Relaxed structures: WMoS3Te

In WMoS3Te, one S atom in 18 (site 5 of 6) was replaced by P or Se. All runs used one cell of 36 atoms, in which the atoms and the lattice relaxed.

P substituting for S (site 5 of 6) in WMoS3Te (P3m1), 1 in 18, relaxed in PBE+D3(BJ) (GPAW):
{"group": "P31m", "cell": {"a": 5.609, "c": 24.664}, "sites": [["Mo", "1a", 0, 0, 0.635], ["Mo", "2b", "1/3", "2/3", 0.635], ["Mo", "3c", 0, 0.3341, 0.8731], ["P", "1a", 0, 0, 0.9357], ["S", "1a", 0, 0, 0.3099], ["S", "1a", 0, 0, 0.8115], ["S", "2b", "1/3", "2/3", 0.3099], ["S", "2b", "1/3", "2/3", 0.8109], ["S", "2b", "1/3", "2/3", 0.9348], ["S", "3c", 0, 0.3308, 0.0472], ["S", "3c", 0, 0.3332, 0.6975], ["S", "3c", 0, 0.3334, 0.5728], ["Te", "1a", 0, 0, 0.4508], ["Te", "2b", "1/3", "2/3", 0.4508], ["Te", "3c", 0, 0.334, 0.1878], ["W", "1a", 0, 0, 0.1088], ["W", "2b", "1/3", "2/3", 0.1081], ["W", "3c", 0, 0.3333, 0.3715]]}

Se substituting for S (site 5 of 6) in WMoS3Te (P3m1), 1 in 18, relaxed in PBE+D3(BJ) (GPAW):
{"group": "P31m", "cell": {"a": 5.612, "c": 24.922}, "sites": [["Mo", "1a", 0, 0, 0.6324], ["Mo", "2b", "1/3", "2/3", 0.6325], ["Mo", "3c", 0, 0.3373, 0.8715], ["S", "1a", 0, 0, 0.3109], ["S", "1a", 0, 0, 0.8111], ["S", "2b", "1/3", "2/3", 0.3109], ["S", "2b", "1/3", "2/3", 0.8096], ["S", "2b", "1/3", "2/3", 0.9332], ["S", "3c", 0, 0.3332, 0.6941], ["S", "3c", 0, 0.3334, 0.571], ["S", "3c", 0, 0.3338, 0.0509], ["Se", "1a", 0, 0, 0.9394], ["Te", "1a", 0, 0, 0.4503], ["Te", "2b", "1/3", "2/3", 0.4503], ["Te", "3c", 0, 0.3333, 0.1901], ["W", "1a", 0, 0, 0.1115], ["W", "2b", "1/3", "2/3", 0.1116], ["W", "3c", 0, 0.3333, 0.3718]]}
